Relaxed structures: BaS

Films of BaS with (001) faces were cut to different thicknesses. Each has the bulk's composition, and bare surfaces. The in-plane lattice was held at the bulk's, and all atoms relaxed.

The (001) surface of BaS (Fm-3m), 9.6 Å film, relaxed in PBE (VASP):
6
Lattice="4.544 0 0 0 4.544 0 0 0 19.4263" pbc="T T F"
S 2.272 2.272 6.548
Ba 0 0 6.565
S 0 0 9.713
Ba 2.272 2.272 9.713
Ba 0 0 12.861
S 2.272 2.272 12.879

The (001) surface of BaS (Fm-3m), 9.6 Å film, relaxed in PBE+D3(BJ) (GPAW):
6
Lattice="4.509 0 0 0 4.509 0 0 0 19.4263" pbc="T T F"
Ba 0 0 6.571
S 2.254 2.254 6.557
S 0 0 9.713
Ba 2.254 2.254 9.713
Ba 0 0 12.856
S 2.254 2.254 12.869

The (001) surface of BaS (Fm-3m), 9.6 Å film, relaxed in r2SCAN (GPAW):
6
Lattice="4.553 0 0 0 4.553 0 0 0 19.4263" pbc="T T F"
S 2.276 2.276 6.536
Ba 0 0 6.55
S 0 0 9.713
Ba 2.276 2.276 9.713
Ba 0 0 12.876
S 2.276 2.276 12.891

The (001) surface of BaS (Fm-3m), 12.9 Å film, relaxed in PBE (VASP):
8
Lattice="4.544 0 0 0 4.544 0 0 0 22.6394" pbc="T T F"
Ba 0 0 6.562
S 2.272 2.272 6.557
S 0 0 9.689
Ba 2.272 2.272 9.706
Ba 0 0 12.934
S 2.272 2.272 12.95
S 0 0 16.082
Ba 2.272 2.272 16.078

The (001) surface of BaS (Fm-3m), 12.9 Å film, relaxed in PBE+D3(BJ) (GPAW):
8
Lattice="4.509 0 0 0 4.509 0 0 0 22.6394" pbc="T T F"
Ba 0 0 6.577
S 2.254 2.254 6.579
S 0 0 9.699
Ba 2.254 2.254 9.721
Ba 0 0 12.918
S 2.254 2.254 12.94
S 0 0 16.06
Ba 2.254 2.254 16.062

The (001) surface of BaS (Fm-3m), 12.9 Å film, relaxed in r2SCAN (GPAW):
8
Lattice="4.553 0 0 0 4.553 0 0 0 22.6394" pbc="T T F"
Ba 0 0 6.542
S 2.276 2.276 6.539
S 0 0 9.686
Ba 2.276 2.276 9.703
Ba 0 0 12.937
S 2.276 2.276 12.953
S 0 0 16.1
Ba 2.276 2.276 16.098

The (001) surface of BaS (Fm-3m), 16.1 Å film, relaxed in PBE (VASP):
10
Lattice="4.544 0 0 0 4.544 0 0 0 25.8525" pbc="T T F"
Ba 0 0 6.562
S 2.272 2.272 6.552
S 0 0 9.696
Ba 2.272 2.272 9.704
Ba 0 0 12.926
S 2.272 2.272 12.926
Ba 2.272 2.272 16.148
S 0 0 16.156
Ba 0 0 19.291
S 2.272 2.272 19.3

The (001) surface of BaS (Fm-3m), 16.1 Å film, relaxed in PBE+D3(BJ) (GPAW):
10
Lattice="4.509 0 0 0 4.509 0 0 0 25.8525" pbc="T T F"
Ba 0 0 6.59
S 2.254 2.254 6.586
S 0 0 9.719
Ba 2.254 2.254 9.73
Ba 0 0 12.926
S 2.254 2.254 12.926
S 0 0 16.134
Ba 2.254 2.254 16.123
Ba 0 0 19.262
S 2.254 2.254 19.266

The (001) surface of BaS (Fm-3m), 16.1 Å film, relaxed in r2SCAN (GPAW):
10
Lattice="4.553 0 0 0 4.553 0 0 0 25.8525" pbc="T T F"
Ba 0 0 6.537
S 2.276 2.276 6.53
S 0 0 9.687
Ba 2.276 2.276 9.696
Ba 0 0 12.926
S 2.276 2.276 12.926
S 0 0 16.165
Ba 2.276 2.276 16.157
Ba 0 0 19.316
S 2.276 2.276 19.323

The (001) surface of BaS (Fm-3m), 19.3 Å film, relaxed in PBE (VASP):
12
Lattice="4.544 0 0 0 4.544 0 0 0 29.0657" pbc="T T F"
Ba 0 0 6.561
S 2.272 2.272 6.554
S 0 0 9.694
Ba 2.272 2.272 9.705
Ba 0 0 12.925
S 2.272 2.272 12.934
S 0 0 16.132
Ba 2.272 2.272 16.141
Ba 0 0 19.361
S 2.272 2.272 19.372
S 0 0 22.512
Ba 2.272 2.272 22.504

The (001) surface of BaS (Fm-3m), 19.3 Å film, relaxed in PBE+D3(BJ) (GPAW):
12
Lattice="4.509 0 0 0 4.509 0 0 0 29.0657" pbc="T T F"
Ba 0 0 6.6
S 2.254 2.254 6.599
S 0 0 9.727
Ba 2.254 2.254 9.742
Ba 0 0 12.935
S 2.254 2.254 12.945
S 0 0 16.12
Ba 2.254 2.254 16.131
Ba 0 0 19.324
S 2.254 2.254 19.339
S 0 0 22.467
Ba 2.254 2.254 22.465

The (001) surface of BaS (Fm-3m), 19.3 Å film, relaxed in r2SCAN (GPAW):
12
Lattice="4.553 0 0 0 4.553 0 0 0 29.0657" pbc="T T F"
Ba 0 0 6.531
S 2.276 2.276 6.525
S 0 0 9.679
Ba 2.276 2.276 9.69
Ba 0 0 12.92
S 2.276 2.276 12.927
S 0 0 16.139
Ba 2.276 2.276 16.146
Ba 0 0 19.375
S 2.276 2.276 19.386
S 0 0 22.541
Ba 2.276 2.276 22.535
